Relaxed structures: ScTiNi2

In ScTiNi2, every Ni atom was replaced by Pd, Pt or Au. Each began in the structure of ScTiNi2, and the atoms and the lattice relaxed within its symmetry.

ScTiNi2 (P4/mmm), relaxed in PBEsol:
{"group": "P4/mmm", "cell": {"a": 3.013, "c": 6.285}, "sites": [["Ni", "2h", 0.5, 0.5, 0.2859], ["Sc", "1a", 0, 0, 0], ["Ti", "1b", 0, 0, 0.5]]}

ScTiNi2 (P4/mmm), relaxed in r2SCAN+rVV10:
{"group": "P4/mmm", "cell": {"a": 3.021, "c": 6.326}, "sites": [["Ni", "2h", 0.5, 0.5, 0.2876], ["Sc", "1a", 0, 0, 0], ["Ti", "1b", 0, 0, 0.5]]}

ScTiPd2 (P4/mmm), relaxed in PBEsol:
{"group": "P4/mmm", "cell": {"a": 3.172, "c": 6.541}, "sites": [["Pd", "2h", 0.5, 0.5, 0.2723], ["Sc", "1a", 0, 0, 0], ["Ti", "1b", 0, 0, 0.5]]}

ScTiPd2 (P4/mmm), relaxed in r2SCAN+rVV10:
{"group": "P4/mmm", "cell": {"a": 3.181, "c": 6.604}, "sites": [["Pd", "2h", 0.5, 0.5, 0.2756], ["Sc", "1a", 0, 0, 0], ["Ti", "1b", 0, 0, 0.5]]}

ScTiPt2 (P4/mmm), unstable to distortion according to a learned potential, relaxed in PBEsol:
{"group": "P4/mmm", "cell": {"a": 3.048, "c": 7.04}, "sites": [["Pt", "2h", 0.5, 0.5, 0.2752], ["Sc", "1a", 0, 0, 0], ["Ti", "1b", 0, 0, 0.5]]}

ScTiPt2 (P4/mmm), unstable to distortion according to a learned potential, relaxed in r2SCAN+rVV10:
{"group": "P4/mmm", "cell": {"a": 3.086, "c": 6.988}, "sites": [["Pt", "2h", 0.5, 0.5, 0.28], ["Sc", "1a", 0, 0, 0], ["Ti", "1b", 0, 0, 0.5]]}

ScTiAu2 (P4/mmm), spin-polarized, unstable to distortion according to a learned potential, relaxed in PBEsol:
{"group": "P4/mmm", "cell": {"a": 3.26, "c": 6.694}, "sites": [["Au", "2h", 0.5, 0.5, 0.2688], ["Sc", "1a", 0, 0, 0], ["Ti", "1b", 0, 0, 0.5]]}

ScTiAu2 (P4/mmm), spin-polarized, unstable to distortion according to a learned potential, relaxed in r2SCAN+rVV10:
{"group": "P4/mmm", "cell": {"a": 3.357, "c": 6.417}, "sites": [["Au", "2h", 0.5, 0.5, 0.2577], ["Sc", "1a", 0, 0, 0], ["Ti", "1b", 0, 0, 0.5]]}

ScTiPt2 (P4/mmm), held on the lattice of ScTiNi2, relaxed in r2SCAN:
{"group": "P4/mmm", "cell": {"a": 3.03, "c": 6.347}, "sites": [["Pt", "2h", 0.5, 0.5, 0.2637], ["Sc", "1a", 0, 0, 0], ["Ti", "1b", 0, 0, 0.5]]}

ScTiPt2 (P4/mmm), held on the lattice of ScTiNi2, relaxed in PBEsol:
{"group": "P4/mmm", "cell": {"a": 3.013, "c": 6.285}, "sites": [["Pt", "2h", 0.5, 0.5, 0.2617], ["Sc", "1a", 0, 0, 0], ["Ti", "1b", 0, 0, 0.5]]}

ScTiPt2 (P4/mmm), held on the lattice of ScTiNi2, relaxed in r2SCAN+rVV10:
{"group": "P4/mmm", "cell": {"a": 3.021, "c": 6.325}, "sites": [["Pt", "2h", 0.5, 0.5, 0.2632], ["Sc", "1a", 0, 0, 0], ["Ti", "1b", 0, 0, 0.5]]}
